Computed properties of MgGeO2 (P4/nmm)

MgGeO2 was built from SnGeO2 (C2/m; itself made from SnO by substitution) by replacing Sn by Mg.

How was it computed?
We optimised the atoms and lattice with plane-wave rev-vdW-DF2 in VASP, keeping the symmetry.

Computing times, on virtual CPUs of a shared server
Method | k-points | One run
rev-vdW-DF2 (VASP) | 10×10×4 | 2.4 min on 1 CPU
One run is the wall time to compute the 8-atom cell from scratch, at fixed geometry with those k-points, plus any analysis of its bands, orbitals and charges, which differs between methods.

The cell's proportions changed by 29% as it relaxed. A machine-learned potential finds that this structure, once disturbed, distorts and gains at least 230 meV per atom. In rev-vdW-DF2, the valence edge lies off the points of symmetry and was only roughly located, which at times puts the hole mass 10% or more off.

Where are the atoms?
The crystal is tetragonal (P4/nmm). Its primitive cell in extended XYZ format, in Å:
8
Lattice="2.6978 -2.6978 0 2.6978 2.6978 0 -0.0001 0 7.3946" pbc="T T T"
O 2.698 -1.349 2.129
O 2.698 1.349 5.266
O 2.698 -1.349 5.266
O 2.698 1.349 2.129
Ge 4.047 0 6.233
Ge 1.349 0 1.161
Mg 4.047 0 2.576
Mg 1.349 0 4.819

Mg has 4 O at 1.96 Å; Ge has 4 O at 2.14 Å.

What does the calculation predict?
Property | rev-vdW-DF2
Band gap (eV) | 1.50
Formation energy (eV/atom) | −1.862
Volume per atom (Å³) | 13.45
Harmonic-mean electron mass (m_e) | 0.482
Harmonic-mean hole mass (m_e) | 1.15

In rev-vdW-DF2 the gap is indirect; the valence edge is mainly O p and Ge s; the conduction edge is mainly Ge p and Ge s.